Relaxed structures: TmN

In TmN, every N atom was replaced by P, As or Sb. Each began in the structure of TmN, and the atoms and the lattice relaxed within its symmetry.

TmN (Fm-3m), spin-polarized, not the ground state, relaxed in PBEsol (VASP):
{"group": "Fm-3m", "cell": {"a": 4.753}, "sites": [["N", "4a", 0, 0, 0], ["Tm", "4b", 0, 0, 0.5]]}

TmP (Fm-3m), spin-polarized, not the ground state, relaxed in PBEsol (VASP):
{"group": "Fm-3m", "cell": {"a": 5.534}, "sites": [["P", "4a", 0, 0, 0], ["Tm", "4b", 0, 0, 0.5]]}
